Relaxed structures: CrTi2ZrN4

One point defect at a time was put into CrTi2ZrN4: N vacancy (next to 4 Ti and 2 Zr); Zr vacancy; Ti-on-Zr antisite. The perfect cell has 32 atoms. Its lattice was held, and the atoms relaxed.

CrTi2ZrN4 (P4/mmm), spin-polarized, relaxed in r2SCAN:
{"group": "P4/mmm", "cell": {"a": 4.335, "c": 4.338}, "sites": [["Cr", "1c", 0.5, 0.5, 0], ["N", "1b", 0, 0, 0.5], ["N", "1d", 0.5, 0.5, 0.5], ["N", "2f", 0, 0.5, 0], ["Ti", "2e", 0, 0.5, 0.5], ["Zr", "1a", 0, 0, 0]]}

CrTi2ZrN4 (P4/mmm), spin-polarized, relaxed in r2SCAN+rVV10:
{"group": "P4/mmm", "cell": {"a": 4.326, "c": 4.329}, "sites": [["Cr", "1c", 0.5, 0.5, 0], ["N", "1b", 0, 0, 0.5], ["N", "1d", 0.5, 0.5, 0.5], ["N", "2f", 0, 0.5, 0], ["Ti", "2e", 0, 0.5, 0.5], ["Zr", "1a", 0, 0, 0]]}

A neutral N vacancy (next to 4 Ti and 2 Zr) in CrTi2ZrN4 (P4/mmm), 32-atom cell, spin-polarized, relaxed in r2SCAN:
{"group": "I4/mmm", "cell": {"a": 8.67, "c": 8.676}, "sites": [["Cr", "8f", 0.25, 0.25, 0.25], ["N", "2b", 0, 0, 0.5], ["N", "4c", 0, 0.5, 0], ["N", "8h", 0.2493, 0.2493, 0], ["N", "16n", 0, 0.2493, 0.2472], ["Ti", "8i", 0, 0.2637, 0], ["Ti", "8j", 0, 0.249, 0.5], ["Zr", "4d", 0, 0.5, 0.25], ["Zr", "4e", 0, 0, 0.2521]]}

A neutral N vacancy (next to 4 Ti and 2 Zr) in CrTi2ZrN4 (P4/mmm), 32-atom cell, spin-polarized, relaxed in PBEsol:
{"group": "I4/mmm", "cell": {"a": 8.585, "c": 8.595}, "sites": [["Cr", "8f", 0.25, 0.25, 0.25], ["N", "2b", 0, 0, 0.5], ["N", "4c", 0, 0.5, 0], ["N", "8h", 0.2486, 0.2486, 0], ["N", "16n", 0, 0.2491, 0.2468], ["Ti", "8i", 0, 0.2634, 0], ["Ti", "8j", 0, 0.2491, 0.5], ["Zr", "4d", 0, 0.5, 0.25], ["Zr", "4e", 0, 0, 0.2515]]}

A neutral N vacancy (next to 4 Ti and 2 Zr) in CrTi2ZrN4 (P4/mmm), 32-atom cell, spin-polarized, relaxed in r2SCAN+rVV10:
{"group": "I4/mmm", "cell": {"a": 8.652, "c": 8.658}, "sites": [["Cr", "8f", 0.25, 0.25, 0.25], ["N", "2b", 0, 0, 0.5], ["N", "4c", 0, 0.5, 0], ["N", "8h", 0.2493, 0.2493, 0], ["N", "16n", 0, 0.2493, 0.2473], ["Ti", "8i", 0, 0.2633, 0], ["Ti", "8j", 0, 0.249, 0.5], ["Zr", "4d", 0, 0.5, 0.25], ["Zr", "4e", 0, 0, 0.2515]]}

A neutral Zr vacancy in CrTi2ZrN4 (P4/mmm), 32-atom cell, spin-polarized, relaxed in r2SCAN:
{"group": "I4/mmm", "cell": {"a": 8.67, "c": 8.676}, "sites": [["Cr", "8h", 0.2457, 0.2457, 0], ["N", "4d", 0, 0.5, 0.25], ["N", "4e", 0, 0, 0.2466], ["N", "8f", 0.25, 0.25, 0.25], ["N", "8i", 0, 0.25, 0], ["N", "8j", 0, 0.2489, 0.5], ["Ti", "16n", 0, 0.2401, 0.237], ["Zr", "2b", 0, 0, 0.5], ["Zr", "4c", 0, 0.5, 0]]}

A neutral Zr vacancy in CrTi2ZrN4 (P4/mmm), 32-atom cell, spin-polarized, relaxed in PBEsol:
{"group": "I4/mmm", "cell": {"a": 8.585, "c": 8.595}, "sites": [["Cr", "8h", 0.2435, 0.2435, 0], ["N", "4d", 0, 0.5, 0.25], ["N", "4e", 0, 0, 0.2453], ["N", "8f", 0.25, 0.25, 0.25], ["N", "8i", 0, 0.2474, 0], ["N", "8j", 0, 0.2491, 0.5], ["Ti", "16n", 0, 0.2417, 0.2373], ["Zr", "2b", 0, 0, 0.5], ["Zr", "4c", 0, 0.5, 0]]}

A neutral Zr vacancy in CrTi2ZrN4 (P4/mmm), 32-atom cell, spin-polarized, relaxed in r2SCAN+rVV10:
{"group": "I4/mmm", "cell": {"a": 8.652, "c": 8.658}, "sites": [["Cr", "8h", 0.2455, 0.2455, 0], ["N", "4d", 0, 0.5, 0.25], ["N", "4e", 0, 0, 0.2462], ["N", "8f", 0.25, 0.25, 0.25], ["N", "8i", 0, 0.2494, 0], ["N", "8j", 0, 0.249, 0.5], ["Ti", "16n", 0, 0.2403, 0.2372], ["Zr", "2b", 0, 0, 0.5], ["Zr", "4c", 0, 0.5, 0]]}

A neutral Ti-on-Zr antisite in CrTi2ZrN4 (P4/mmm), 32-atom cell, spin-polarized, relaxed in r2SCAN:
{"group": "I4/mmm", "cell": {"a": 8.67, "c": 8.676}, "sites": [["Cr", "8h", 0.249, 0.249, 0], ["N", "4d", 0, 0.5, 0.25], ["N", "4e", 0, 0, 0.2441], ["N", "8f", 0.25, 0.25, 0.25], ["N", "8i", 0, 0.244, 0], ["N", "8j", 0, 0.2501, 0.5], ["Ti", "2a", 0, 0, 0], ["Ti", "16n", 0, 0.2444, 0.2457], ["Zr", "2b", 0, 0, 0.5], ["Zr", "4c", 0, 0.5, 0]]}

A neutral Ti-on-Zr antisite in CrTi2ZrN4 (P4/mmm), 32-atom cell, spin-polarized, relaxed in PBEsol:
{"group": "I4/mmm", "cell": {"a": 8.585, "c": 8.595}, "sites": [["Cr", "8h", 0.2487, 0.2487, 0], ["N", "4d", 0, 0.5, 0.25], ["N", "4e", 0, 0, 0.2435], ["N", "8f", 0.25, 0.25, 0.25], ["N", "8i", 0, 0.2432, 0], ["N", "8j", 0, 0.25, 0.5], ["Ti", "2a", 0, 0, 0], ["Ti", "16n", 0, 0.2469, 0.2459], ["Zr", "2b", 0, 0, 0.5], ["Zr", "4c", 0, 0.5, 0]]}

A neutral Ti-on-Zr antisite in CrTi2ZrN4 (P4/mmm), 32-atom cell, spin-polarized, relaxed in r2SCAN+rVV10:
{"group": "I4/mmm", "cell": {"a": 8.652, "c": 8.658}, "sites": [["Cr", "8h", 0.249, 0.249, 0], ["N", "4d", 0, 0.5, 0.25], ["N", "4e", 0, 0, 0.2439], ["N", "8f", 0.25, 0.25, 0.25], ["N", "8i", 0, 0.2438, 0], ["N", "8j", 0, 0.2501, 0.5], ["Ti", "2a", 0, 0, 0], ["Ti", "16n", 0, 0.2451, 0.246], ["Zr", "2b", 0, 0, 0.5], ["Zr", "4c", 0, 0.5, 0]]}
